Relaxed structures: Cd3Ga2HfO8

One point defect at a time was put into Cd3Ga2HfO8: O vacancy (site 2 of 8); O vacancy (site 4 of 8); Hf-on-Cd antisite (site 3 of 3). The perfect cell has 28 atoms. Its lattice was held, and the atoms relaxed.

Cd3Ga2HfO8 (Cm), relaxed in HSE06:
{"group": "Cm", "cell": {"a": 17.978, "b": 3.354, "c": 6.009, "beta": 96.14}, "sites": [["Cd", "2a", 0.1648, 0.5, 0.8885], ["Cd", "2a", 0.171, 0, 0.3865], ["Cd", "2a", 0.4838, 0.5, 0.9905], ["Ga", "2a", 0.3215, 0.5, 0.6046], ["Ga", "2a", 0.3257, 0, 0.1071], ["Hf", "2a", 0.4885, 0, 0.4977], ["O", "2a", 0.0453, 0.5, 0.8193], ["O", "2a", 0.05, 0, 0.3927], ["O", "2a", 0.2152, 0.5, 0.5813], ["O", "2a", 0.2176, 0, 0.0715], ["O", "2a", 0.3223, 0, 0.4393], ["O", "2a", 0.3307, 0.5, 0.9353], ["O", "2a", 0.4302, 0.5, 0.6103], ["O", "2a", 0.4332, 0, 0.1754]]}

Cd3Ga2HfO8 (Cm), relaxed in PBEsol:
{"group": "Cm", "cell": {"a": 17.81, "b": 3.379, "c": 5.975, "beta": 96.62}, "sites": [["Cd", "2a", 0.0061, 0, 0.002], ["Cd", "2a", 0.3315, 0, 0.1148], ["Cd", "2a", 0.3373, 0.5, 0.6151], ["Ga", "2a", 0.1743, 0.5, 0.8954], ["Ga", "2a", 0.1783, 0, 0.392], ["Hf", "2a", 0.0212, 0.5, 0.5021], ["O", "2a", 0.0659, 0.5, 0.8392], ["O", "2a", 0.0691, 0, 0.3683], ["O", "2a", 0.1654, 0.5, 0.5537], ["O", "2a", 0.175, 0, 0.0644], ["O", "2a", 0.2831, 0.5, 0.9187], ["O", "2a", 0.2846, 0, 0.4347], ["O", "2a", 0.4517, 0, 0.1898], ["O", "2a", 0.4566, 0.5, 0.6097]]}

Cd3Ga2HfO8 (Cm), relaxed in r2SCAN:
{"group": "Cm", "cell": {"a": 18.015, "b": 3.345, "c": 6.008, "beta": 96.28}, "sites": [["Cd", "2a", 0.0163, 0, 0.0082], ["Cd", "2a", 0.3292, 0.5, 0.6162], ["Cd", "2a", 0.3359, 0, 0.1125], ["Ga", "2a", 0.1741, 0.5, 0.8932], ["Ga", "2a", 0.1786, 0, 0.3955], ["Hf", "2a", 0.0116, 0.5, 0.5016], ["O", "2a", 0.0669, 0.5, 0.8231], ["O", "2a", 0.0699, 0, 0.3896], ["O", "2a", 0.1684, 0, 0.0652], ["O", "2a", 0.1779, 0.5, 0.5615], ["O", "2a", 0.2816, 0.5, 0.93], ["O", "2a", 0.2846, 0, 0.4183], ["O", "2a", 0.4499, 0.5, 0.6062], ["O", "2a", 0.4551, 0, 0.1788]]}

Cd3Ga2HfO8 (Cm), relaxed in r2SCAN+D3(BJ)-ATM:
{"group": "Cm", "cell": {"a": 17.99, "b": 3.338, "c": 5.989, "beta": 96.22}, "sites": [["Cd", "2a", 0.0156, 0, 0.0079], ["Cd", "2a", 0.3297, 0.5, 0.616], ["Cd", "2a", 0.3358, 0, 0.1119], ["Ga", "2a", 0.1741, 0.5, 0.8932], ["Ga", "2a", 0.1786, 0, 0.3952], ["Hf", "2a", 0.012, 0.5, 0.5019], ["O", "2a", 0.0669, 0.5, 0.8242], ["O", "2a", 0.0699, 0, 0.3885], ["O", "2a", 0.1687, 0, 0.0651], ["O", "2a", 0.1774, 0.5, 0.5611], ["O", "2a", 0.2816, 0.5, 0.9293], ["O", "2a", 0.2846, 0, 0.4187], ["O", "2a", 0.4502, 0.5, 0.6076], ["O", "2a", 0.4548, 0, 0.1795]]}

A neutral O vacancy (site 2 of 8) in Cd3Ga2HfO8 (Cm), 28-atom cell, relaxed in HSE06:
27
Lattice="0 6.708 0 -0.6517 -3.354 5.9737 8.9889 -1.677 0.0133" pbc="T T T"
Cd 0.259 0.006 0.071
O 3.153 3.364 0.27
O 2.991 0 0.37
Cd 0.577 3.369 0.53
Cd 5.867 3.357 0.618
Cd 6.027 0.002 0.687
O 8.116 -0.017 1.187
O 7.965 3.367 1.171
O 0.993 -0.09 2.328
Ga 2.93 -0.009 2.332
Ga 2.847 3.372 2.29
O 4.811 0.057 2.5
O 4.762 3.29 2.486
Hf -0.258 -1.572 3.063
Hf 0 1.593 3.088
O 2.847 -1.688 3.331
O 2.529 1.703 3.301
Cd 5.438 -1.695 3.6
O 7.667 -1.619 3.612
O 7.837 1.642 3.603
Cd 5.634 1.69 3.623
O 0.657 -1.646 4.932
O 0.612 1.634 5.045
Ga 2.565 -1.69 5.289
Ga 2.562 1.702 5.312
O 4.501 -1.737 5.522
O 4.504 1.74 5.453

A neutral O vacancy (site 2 of 8) in Cd3Ga2HfO8 (Cm), 28-atom cell, relaxed in PBEsol:
27
Lattice="0 6.758 0 -0.6714 -3.379 5.9376 8.9047 -1.6895 -0.0257" pbc="T T T"
Cd 0.074 -0.001 0.025
O 3.141 3.386 0.276
O 3.086 -0.004 0.351
Cd 0.492 3.383 0.506
Cd 5.817 3.376 0.608
Cd 5.846 0.007 0.655
O 7.931 0.001 1.173
O 7.904 3.38 1.173
O 0.986 -0.003 2.16
Ga 2.806 3.377 2.235
Ga 2.887 0 2.286
O 4.696 3.362 2.506
O 4.735 0.011 2.574
Hf -0.005 -1.604 3.047
Hf 0.007 1.604 3.056
O 2.442 -1.74 3.243
O 2.426 1.739 3.245
O 7.85 1.688 3.513
Cd 5.569 -1.728 3.57
O 7.731 -1.688 3.58
Cd 5.651 1.721 3.555
O 0.579 -1.66 5.035
O 0.58 1.664 5.043
Ga 2.503 -1.714 5.269
Ga 2.519 1.716 5.266
O 4.429 -1.715 5.386
O 4.461 1.717 5.362

A neutral O vacancy (site 2 of 8) in Cd3Ga2HfO8 (Cm), 28-atom cell, relaxed in r2SCAN:
27
Lattice="0 6.6901 0 -0.6593 -3.3451 5.9714 9.0073 -1.6725 0.0038" pbc="T T T"
Cd 0.252 0.006 0.061
O 3.158 3.354 0.276
O 2.978 0.002 0.37
Cd 0.58 3.361 0.538
Cd 5.881 3.352 0.606
Cd 6.048 -0.001 0.69
O 8.142 -0.016 1.174
O 7.982 3.356 1.152
O 0.993 -0.103 2.321
Ga 2.929 -0.011 2.327
Ga 2.864 3.362 2.28
O 4.806 0.065 2.495
O 4.772 3.271 2.48
Hf -0.274 -1.56 3.064
Hf 0.021 1.592 3.085
O 2.852 -1.69 3.325
O 2.504 1.706 3.288
Cd 5.451 -1.69 3.599
O 7.682 -1.599 3.606
O 7.866 1.63 3.592
Cd 5.665 1.681 3.63
O 0.657 -1.633 4.921
O 0.612 1.621 5.046
Ga 2.562 -1.69 5.284
Ga 2.557 1.702 5.309
O 4.486 1.744 5.437
O 4.489 -1.74 5.517

A neutral O vacancy (site 2 of 8) in Cd3Ga2HfO8 (Cm), 28-atom cell, relaxed in r2SCAN+D3(BJ)-ATM:
27
Lattice="0 6.6758 0 -0.6549 -3.3379 5.9534 8.9949 -1.669 0.009" pbc="T T T"
Cd 0.24 0.005 0.059
O 3.155 3.347 0.279
O 2.98 0.002 0.37
Cd 0.576 3.353 0.537
Cd 5.873 3.346 0.605
Cd 6.038 0 0.687
O 8.125 -0.015 1.178
O 7.967 3.347 1.154
O 0.993 -0.102 2.306
Ga 2.928 -0.012 2.32
Ga 2.858 3.355 2.274
O 4.802 0.063 2.492
O 4.765 3.264 2.476
Hf -0.266 -1.559 3.057
Hf 0.029 1.591 3.076
O 2.842 -1.687 3.316
O 2.501 1.701 3.279
Cd 5.457 -1.689 3.588
O 7.678 -1.596 3.608
O 7.857 1.626 3.593
Cd 5.665 1.678 3.62
O 0.658 -1.627 4.915
O 0.615 1.618 5.035
Ga 2.562 -1.687 5.27
Ga 2.557 1.699 5.295
O 4.483 1.74 5.421
O 4.486 -1.735 5.498

A neutral O vacancy (site 4 of 8) in Cd3Ga2HfO8 (Cm), 28-atom cell, relaxed in HSE06:
27
Lattice="0 6.708 0 -0.6517 -3.354 5.9737 8.9889 -1.677 0.0133" pbc="T T T"
Cd 0.19 3.366 0.01
Cd 0.316 -0.004 0.057
O 3.054 0.001 0.402
O 3.108 3.353 0.475
Cd 5.934 -0.009 0.652
Cd 5.792 3.354 0.93
O 8.06 -0.023 1.103
O 8.061 3.386 1.091
O 0.892 3.362 2.303
Ga 2.728 3.355 2.32
O 1.045 -0.004 2.392
Ga 2.991 0.002 2.356
O 4.895 -0.005 2.569
Hf -0.221 -1.658 3.01
Hf -0.212 1.669 3.028
O 2.961 -1.762 3.283
O 2.964 1.762 3.274
Cd 5.402 -1.934 3.488
Cd 5.433 1.913 3.495
O 7.693 -1.658 3.709
O 7.714 1.664 3.734
O 0.751 -1.652 4.905
O 0.77 1.655 4.902
Ga 2.606 -1.691 5.348
Ga 2.614 1.691 5.346
O 4.512 -1.631 5.519
O 4.51 1.623 5.514

A neutral O vacancy (site 4 of 8) in Cd3Ga2HfO8 (Cm), 28-atom cell, relaxed in PBEsol:
27
Lattice="0 6.758 0 -0.6714 -3.379 5.9376 8.9047 -1.6895 -0.0257" pbc="T T T"
Cd 0.319 -0.005 0.049
O 3.021 0.001 0.38
O 3.091 3.377 0.45
Cd 5.87 -0.011 0.635
Cd 5.724 3.378 0.93
O 7.996 -0.026 1.029
O 7.978 3.414 1.017
Ga 2.953 0.001 2.334
O 0.863 3.395 2.29
Ga 2.703 3.381 2.295
O 1.018 -0.011 2.385
O 4.855 -0.004 2.567
Hf -0.257 -1.671 2.984
Hf -0.237 1.683 3.001
O 2.924 1.776 3.247
O 2.93 -1.777 3.259
Cd 5.336 -1.969 3.444
Cd 5.366 1.949 3.449
O 7.589 -1.664 3.625
O 7.613 1.673 3.658
O 0.707 -1.661 4.868
O 0.727 1.663 4.871
Ga 2.565 -1.703 5.3
Ga 2.575 1.703 5.298
O 4.473 -1.637 5.479
O 4.47 1.626 5.471
Cd -0.491 0.014 5.936

A neutral O vacancy (site 4 of 8) in Cd3Ga2HfO8 (Cm), 28-atom cell, relaxed in r2SCAN:
27
Lattice="0 6.6901 0 -0.6593 -3.3451 5.9714 9.0073 -1.6725 0.0038" pbc="T T T"
Cd 0.19 3.358 0.006
Cd 0.332 -0.004 0.058
O 3.055 0 0.4
O 3.112 3.344 0.475
Cd 5.951 -0.011 0.644
Cd 5.796 3.344 0.947
O 8.08 -0.025 1.089
O 8.072 3.38 1.077
Ga 2.723 3.346 2.316
O 0.889 3.356 2.3
O 1.046 -0.006 2.39
Ga 2.996 0.001 2.354
O 4.903 -0.005 2.565
Hf -0.232 -1.653 3.006
Hf -0.223 1.665 3.026
O 2.972 -1.759 3.282
O 2.972 1.759 3.272
Cd 5.409 -1.941 3.481
Cd 5.441 1.919 3.488
O 7.698 -1.651 3.698
O 7.723 1.659 3.727
O 0.753 -1.644 4.892
O 0.772 1.648 4.891
Ga 2.608 -1.684 5.341
Ga 2.616 1.684 5.338
O 4.513 -1.619 5.512
O 4.51 1.609 5.505

A neutral O vacancy (site 4 of 8) in Cd3Ga2HfO8 (Cm), 28-atom cell, relaxed in r2SCAN+D3(BJ)-ATM:
27
Lattice="0 6.6758 0 -0.6549 -3.3379 5.9534 8.9949 -1.669 0.009" pbc="T T T"
Cd 0.188 3.351 0.006
Cd 0.331 -0.004 0.059
O 3.054 0 0.399
O 3.108 3.337 0.472
Cd 5.945 -0.011 0.641
Cd 5.789 3.336 0.949
O 8.067 -0.024 1.09
O 8.058 3.372 1.077
Ga 2.994 0.001 2.349
O 0.889 3.348 2.294
Ga 2.723 3.339 2.31
O 1.046 -0.005 2.383
O 4.9 -0.006 2.56
Hf -0.23 -1.649 2.999
Hf -0.225 1.662 3.019
O 2.967 -1.754 3.275
O 2.971 1.754 3.266
Cd 5.405 -1.939 3.471
Cd 5.437 1.916 3.478
O 7.685 -1.648 3.696
O 7.711 1.657 3.725
O 0.754 -1.641 4.881
O 0.773 1.645 4.878
Ga 2.609 -1.68 5.324
Ga 2.618 1.68 5.321
O 4.513 -1.613 5.496
O 4.511 1.602 5.49

A neutral Hf-on-Cd antisite (site 3 of 3) in Cd3Ga2HfO8 (Cm), 28-atom cell, relaxed in HSE06:
28
Lattice="0 6.708 0 -0.6517 -3.354 5.9737 8.9889 -1.677 0.0133" pbc="T T T"
O 3.099 -0.047 0.428
Cd 5.941 0.182 0.507
O 2.938 3.402 0.489
Cd 6.112 3.19 0.61
O 8.026 -0.087 1.125
O 8.255 3.375 1.222
Ga 3.017 0.032 2.317
O 1.131 0.27 2.29
Ga 2.902 3.355 2.367
O 0.97 3.245 2.467
O 4.956 0.054 2.569
O 4.947 3.293 2.567
Hf 0.34 -1.495 2.913
Hf -0.263 1.709 3.009
O 2.587 -1.633 3.068
O 3.101 1.702 3.412
O 7.914 -1.799 3.59
Hf 5.337 1.674 3.681
Cd 5.723 -1.711 3.814
O 7.318 1.411 3.769
O 0.682 1.68 4.908
O 0.637 -1.719 4.974
O 4.185 -1.557 5.367
Ga 2.492 1.658 5.407
Ga 2.395 -1.657 5.493
O 4.552 1.634 5.529
Cd -0.525 -3.363 5.949
Cd 8.312 -1.705 5.936

A neutral Hf-on-Cd antisite (site 3 of 3) in Cd3Ga2HfO8 (Cm), 28-atom cell, relaxed in PBEsol:
28
Lattice="0 6.758 0 -0.6714 -3.379 5.9376 8.9047 -1.6895 -0.0257" pbc="T T T"
O 3.097 -0.048 0.396
O 2.871 3.415 0.449
Cd 5.86 0.168 0.499
Cd 6.047 3.235 0.62
O 7.95 -0.06 1.035
O 8.159 3.377 1.143
Ga 2.981 0.035 2.292
O 1.092 0.263 2.263
Ga 2.86 3.377 2.339
O 0.937 3.277 2.453
O 4.868 3.321 2.54
O 4.917 0.049 2.569
Hf 0.305 -1.504 2.889
Hf -0.291 1.726 2.978
O 2.544 -1.642 3.077
O 3.051 1.707 3.382
O 7.806 -1.803 3.513
Hf 5.283 1.7 3.65
O 7.257 1.454 3.675
Cd 5.653 -1.739 3.771
O 0.577 -1.753 4.937
O 0.63 1.698 4.867
Ga 2.449 1.664 5.35
Ga 2.367 -1.679 5.408
O 4.181 -1.552 5.357
O 4.5 1.629 5.496
Cd -0.6 -0.026 5.908
Cd -0.567 3.364 5.899

A neutral Hf-on-Cd antisite (site 3 of 3) in Cd3Ga2HfO8 (Cm), 28-atom cell, relaxed in r2SCAN:
28
Lattice="0 6.6901 0 -0.6593 -3.3451 5.9714 9.0073 -1.6725 0.0038" pbc="T T T"
O 3.117 -0.047 0.423
Cd 5.942 0.183 0.502
O 2.918 3.39 0.481
Cd 6.129 3.191 0.618
O 8.034 -0.074 1.106
O 8.263 3.351 1.209
Ga 3.02 0.035 2.315
O 1.125 0.267 2.273
Ga 2.903 3.343 2.363
O 0.969 3.235 2.456
O 4.964 0.049 2.573
O 4.934 3.283 2.552
Hf 0.333 -1.49 2.911
Hf -0.276 1.709 3.002
O 2.591 -1.628 3.087
O 3.096 1.693 3.414
O 7.926 -1.793 3.585
Hf 5.347 1.676 3.679
Cd 5.735 -1.72 3.818
O 7.332 1.42 3.751
O 0.678 1.681 4.896
O 0.632 -1.727 4.966
O 4.197 -1.531 5.37
Ga 2.492 1.651 5.392
Ga 2.401 -1.656 5.472
O 4.551 1.62 5.522
Cd -0.618 -0.028 5.938
Cd -0.539 3.334 5.943

A neutral Hf-on-Cd antisite (site 3 of 3) in Cd3Ga2HfO8 (Cm), 28-atom cell, relaxed in r2SCAN+D3(BJ)-ATM:
28
Lattice="0 6.6758 0 -0.6549 -3.3379 5.9534 8.9949 -1.669 0.009" pbc="T T T"
O 3.114 -0.047 0.423
Cd 5.933 0.185 0.5
O 2.919 3.383 0.479
Cd 6.121 3.186 0.615
O 8.016 -0.078 1.109
O 8.247 3.341 1.213
Ga 3.016 0.035 2.312
O 1.123 0.264 2.266
O 0.973 3.222 2.442
Ga 2.904 3.336 2.358
O 4.927 3.281 2.544
O 4.962 0.05 2.566
Hf 0.331 -1.496 2.907
Hf -0.276 1.703 2.995
O 2.588 -1.625 3.088
O 3.096 1.689 3.407
O 7.914 -1.793 3.585
O 7.336 1.44 3.739
Hf 5.349 1.676 3.67
Cd 5.731 -1.711 3.807
O 0.678 1.676 4.883
O 0.631 -1.724 4.959
O 4.195 -1.53 5.353
Ga 2.492 1.647 5.376
Ga 2.401 -1.653 5.452
O 4.55 1.616 5.509
Cd -0.62 -0.03 5.922
Cd -0.538 3.323 5.927
